Tetragonal KN3 from first principles

KN3 was derived from RbN3 (P4/mmm) by replacing Rb by K.

Method
Structure relaxed by PBEsol in the program VASP. Also run on that structure: the hybrid HSE06@PBE (GPAW) and r2SCAN (Quantum ESPRESSO). Relaxed separately: the machine-learned potential PET-OMAD-S.

Computing times, on virtual CPUs of a shared AMD EPYC server
Method | k-points | One run
PBEsol (VASP) | 8×8×5 | not given
r2SCAN (Quantum ESPRESSO) | 8×8×5 | 5.8 min on 1 CPU
HSE06@PBE (GPAW) | 4×4×3 | not given
PET-OMAD-S | n/a | under 1 s on 1 CPU
One run is the wall time to compute the 4-atom cell from scratch, at fixed geometry with those k-points, plus any analysis of its bands, orbitals and charges, which differs between methods.

Structure
The crystal is tetragonal (P4/mmm). Its primitive cell in extended XYZ format, in Å:
4
Lattice="3.547 0 0 0 3.547 0 0 0 5.4281" pbc="T T T"
N 0 0 1.185
N 0 0 4.243
N 0 0 0
K 1.774 1.774 2.714

Properties
Band gap (eV): PBEsol gives 3.54, HSE06@PBE gives 4.80, r2SCAN gives 3.99
Formation energy (eV/atom): PBEsol gives −0.229, PET-OMAD-S gives −0.243
Volume per atom (Å³): PBEsol gives 17.07, PET-OMAD-S gives 17.00
Mean static permittivity: PBEsol gives 6.4
Bulk modulus (GPa): PET-OMAD-S gives 23
Harmonic-mean electron mass (m_e): PBEsol gives 0.691, r2SCAN gives 0.705
Harmonic-mean hole mass (m_e): PBEsol gives 1.96, r2SCAN gives 1.96
Long-wavelength refractive index: PBEsol gives 1.58

In PBEsol the gap is direct; the valence edge is mainly N p; the conduction edge is mainly N p. Local-orbital LDA in the program CP2K disagrees on the formation energy, giving −0.417 eV/atom.

Experiment
A sample of this composition has been made, with a cell that fits I4/mcm (quoted by Ramesh Babu et al., 2013).

Stability
At 0 K, PBEsol finds almost no stiffness against one strain, though PBEsol in the program Quantum ESPRESSO finds no imaginary vibration at the zone centre.